Sn2ZrO4 (P42/mbc)

This crystal was built from Sn2TiO4 (P42/mbc) by replacing Ti by Zr.

Method
The DFT code relaxed the cell in HSE06, with the DFT code's soft PAW datasets, plane waves to 420 eV, Gaussian smearing of 0.02 eV, and energies, forces and stresses corrected to twice the k-points along each axis by r2SCAN's change. A copy was also relaxed with r2SCAN and the machine-learned potential MACE-MPA-0.

Computing times, on virtual CPUs of a shared AMD EPYC server
Method | k-points | One run
HSE06 | 2×2×3 | 84 s on 2 CPUs
r2SCAN | 3×3×4 | 53 s on 2 CPUs
r2SCAN+D3(BJ)-ATM | 3×3×4 | 32 s on 2 CPUs
B3LYP | 2×2×3 | 85 s on 2 CPUs
MACE-MPA-0 | n/a | under 1 s on 1 CPU
One run is the wall time to compute the 28-atom cell from scratch, at fixed geometry with those k-points, plus any analysis of its bands, orbitals and charges, which differs between methods. Semilocal runs correct the energies, forces and stresses of HSE06 and B3LYP for a coarse k-mesh, and a single run's time leaves them out.

The HSE06 k-mesh is coarse, which can put its gap about 0.05 eV off.

Structure
{"space_group": "P42/mbc (No. 135)", "abc_angstrom": [8.794, 8.794, 6.325], "angles": [90, 90, 90], "sites": [["O", "8g", 0.1695, 0.3305, 0.25], ["O", "8h", 0.399, 0.1199, 0], ["Zr", "4d", 0, 0.5, 0.25], ["Sn", "8h", 0.1538, 0.1692, 0]]}

Zr has 6 O at 2.10 to 2.11 Å; Sn has 3 O at 2.13 to 2.20 Å.

Properties
Band gap (eV): HSE06 gives 2.71, r2SCAN gives 2.23
Formation energy (eV/atom): HSE06 gives −2.181, r2SCAN gives −2.318, MACE-MPA-0 gives −2.276
Volume per atom (Å³): HSE06 gives 17.47, r2SCAN gives 17.44, MACE-MPA-0 gives 17.86
Bulk modulus (GPa): HSE06 gives 61, r2SCAN gives 62, MACE-MPA-0 gives 52
Harmonic-mean electron mass (m_e): r2SCAN gives 0.464

In HSE06 the gap is nearly direct. The hybrid B3LYP in a DFT program disagrees on the band gap, giving 3.43 eV.

Stability
At 0 K, PBEsol in a DFT program finds almost no stiffness against one strain, though r2SCAN+D3(BJ)-ATM in a DFT program finds no imaginary vibration at the zone centre.